Relaxed structures: Ga4AlSb5

Films of Ga4AlSb5 with (11-20) faces were cut to different thicknesses. Each has the bulk's composition, and bare surfaces. Indices refer to the conventional cell of the ordered crystal (R3m). On the cubic axes of the simpler crystal in which Al and Ga aren't told apart, (11-20) is of the type {110}. The in-plane lattice was held at the bulk's, and all atoms relaxed.

Ga4AlSb5 (R3m), relaxed in PBE (VASP):
{"group": "R3m", "cell": {"a": 4.4, "c": 53.8}, "sites": [["Al", "3a", 0, 0, 0.6001], ["Ga", "3a", 0, 0, 0.0001], ["Ga", "3a", 0, 0, 0.1999], ["Ga", "3a", 0, 0, 0.4001], ["Ga", "3a", 0, 0, 0.8], ["Sb", "3a", 0, 0, 0.1499], ["Sb", "3a", 0, 0, 0.3501], ["Sb", "3a", 0, 0, 0.5499], ["Sb", "3a", 0, 0, 0.75], ["Sb", "3a", 0, 0, 0.95]]}

The (11-20) surface of Ga4AlSb5 (R3m), 4.4 Å film, relaxed in PBE (VASP):
20
Lattice="18.1123 0 0 -1.0687 7.5449 0 0 0 15.1997" pbc="T T F"
Sb 16.894 1.283 6.208
Sb 9.414 2.827 6.204
Sb 1.966 4.33 6.196
Sb 12.617 5.83 6.213
Sb 5.156 7.349 6.204
Ga 14.551 0.579 7.296
Ga 7.076 2.106 7.293
Ga -0.361 3.578 7.293
Ga 10.273 5.12 7.299
Al 2.837 6.607 7.331
Ga 10.807 1.348 7.901
Al 3.371 2.835 7.868
Ga 14.017 4.352 7.904
Ga 6.542 5.879 7.907
Ga -0.895 7.351 7.907
Sb 2.5 0.557 9.003
Sb 13.151 2.057 8.987
Sb 5.69 3.577 8.995
Sb 16.36 5.055 8.992
Sb 8.879 6.6 8.996

The (11-20) surface of Ga4AlSb5 (R3m), 6.6 Å film, relaxed in PBE (VASP):
30
Lattice="18.1123 0 0 -1.0687 7.5449 0 0 0 17.3995" pbc="T T F"
Sb 17.078 1.105 6.244
Sb 9.616 2.613 6.239
Sb 2.161 4.122 6.235
Sb 12.806 5.632 6.24
Sb 5.359 7.13 6.235
Ga 14.546 0.585 6.936
Ga 7.086 2.087 6.927
Ga -0.365 3.603 6.944
Ga 10.276 5.115 6.934
Al 2.843 6.602 6.978
Ga 17.895 0.222 8.7
Sb 2.501 0.568 8.7
Ga 10.428 1.737 8.7
Sb 13.143 2.062 8.7
Al 2.98 3.267 8.7
Sb 5.691 3.562 8.7
Ga 13.622 4.756 8.7
Sb 16.336 5.08 8.7
Ga 6.166 6.252 8.7
Sb 8.879 6.59 8.7
Al 2.843 6.602 10.421
Ga 14.546 0.585 10.463
Ga 7.086 2.087 10.472
Ga -0.365 3.603 10.455
Ga 10.276 5.115 10.465
Sb 17.078 1.105 11.155
Sb 9.616 2.613 11.16
Sb 2.161 4.122 11.164
Sb 12.806 5.632 11.16
Sb 5.359 7.13 11.165

The (11-20) surface of Ga4AlSb5 (R3m), 8.8 Å film, relaxed in PBE (VASP):
40
Lattice="18.1123 0 0 -1.0687 7.5449 0 0 0 19.5992" pbc="T T F"
Sb 17.078 1.107 6.208
Sb 9.613 2.616 6.199
Sb 2.152 4.132 6.184
Sb 12.806 5.636 6.203
Sb 5.357 7.137 6.199
Ga 14.595 0.532 7.034
Ga 7.133 2.039 7.024
Ga -0.319 3.549 7.039
Ga 10.325 5.059 7.032
Al 2.892 6.549 7.076
Al 3.059 3.172 8.549
Ga 17.985 0.127 8.568
Ga 10.524 1.638 8.561
Ga 13.719 4.656 8.562
Ga 6.265 6.161 8.562
Sb 2.555 0.51 8.778
Sb 13.204 2.002 8.774
Sb 5.745 3.507 8.771
Sb 16.397 5.02 8.774
Sb 8.94 6.529 8.777
Sb 16.931 1.247 10.825
Sb 9.475 2.757 10.822
Sb 2.021 4.282 10.821
Sb 12.669 5.774 10.826
Sb 5.211 7.28 10.828
Ga 14.253 0.883 11.038
Ga 6.799 2.388 11.038
Ga 17.451 3.899 11.031
Ga 9.99 5.41 11.038
Al 2.525 6.945 11.05
Al 3.426 2.777 12.523
Ga 10.859 1.287 12.567
Ga 14.061 4.304 12.565
Ga 6.599 5.812 12.575
Ga -0.853 7.322 12.56
Sb 2.686 0.36 13.416
Sb 13.34 1.863 13.397
Sb 5.891 3.364 13.401
Sb 16.543 4.879 13.391
Sb 9.079 6.388 13.401
